Relaxed structures: Rb2ThAu2Se4

In Rb2ThAu2Se4, every Rb atom was replaced by Na, Ag or Cs. Each began in the structure of Rb2ThAu2Se4, and the atoms and the lattice relaxed within its symmetry.

Rb2ThAu2Se4 (C2/m), relaxed in r2SCAN:
{"group": "C2/m", "cell": {"a": 16.231, "b": 4.361, "c": 8.093, "beta": 110.25}, "sites": [["Au", "4i", 0.1559, 0.5, 0.0149], ["Rb", "4i", 0.1379, 0, 0.5909], ["Se", "4i", 0.0082, 0.5, 0.7534], ["Se", "4i", 0.1938, 0, 0.1926], ["Th", "2a", 0, 0, 0]]}

Na2ThAu2Se4 (C2/m), relaxed in PBEsol:
{"group": "C2/m", "cell": {"a": 14.659, "b": 4.134, "c": 7.607, "beta": 111.98}, "sites": [["Au", "4i", 0.1834, 0.5, 0.0211], ["Na", "4i", 0.1322, 0, 0.5824], ["Se", "4i", 0.0146, 0.5, 0.7396], ["Se", "4i", 0.2088, 0, 0.2467], ["Th", "2a", 0, 0, 0]]}

Ag2ThAu2Se4 (C2/m), relaxed in PBEsol:
{"group": "C2/m", "cell": {"a": 14.023, "b": 4.16, "c": 7.668, "beta": 119.5}, "sites": [["Ag", "4i", 0.112, 0, 0.5114], ["Au", "4i", 0.2079, 0.5, 0.0714], ["Se", "4i", 0.0132, 0.5, 0.7452], ["Se", "4i", 0.2337, 0, 0.2965], ["Th", "2a", 0, 0, 0]]}

Cs2ThAu2Se4 (C2/m), relaxed in PBEsol:
{"group": "C2/m", "cell": {"a": 18.043, "b": 4.385, "c": 7.894, "beta": 113.49}, "sites": [["Au", "4i", 0.1356, 0.5, 0.0296], ["Cs", "4i", 0.144, 0, 0.6324], ["Se", "4i", 0.0015, 0.5, 0.2525], ["Se", "4i", 0.1815, 0, 0.194], ["Th", "2a", 0, 0, 0]]}

Cs2ThAu2Se4 (C2/m), held on the lattice of Rb2ThAu2Se4, relaxed in r2SCAN (doubtful):
{"group": "C2/m", "cell": {"a": 16.205, "b": 4.359, "c": 8.099, "beta": 110.23}, "sites": [["Au", "4i", 0.154, 0.5, 0.0012], ["Cs", "4i", 0.1388, 0, 0.588], ["Se", "4i", 0.0029, 0.5, 0.7524], ["Se", "4i", 0.1935, 0, 0.1761], ["Th", "2a", 0, 0, 0]]}

Cs2ThAu2Se4 (C2/m), held on the lattice of Rb2ThAu2Se4, relaxed in PBEsol:
{"group": "C2/m", "cell": {"a": 15.258, "b": 4.247, "c": 8.134, "beta": 108.69}, "sites": [["Au", "4i", 0.1662, 0.5, 0.9863], ["Cs", "4i", 0.1371, 0, 0.5747], ["Se", "4i", 0.0069, 0.5, 0.7553], ["Se", "4i", 0.1972, 0, 0.1826], ["Th", "2a", 0, 0, 0]]}
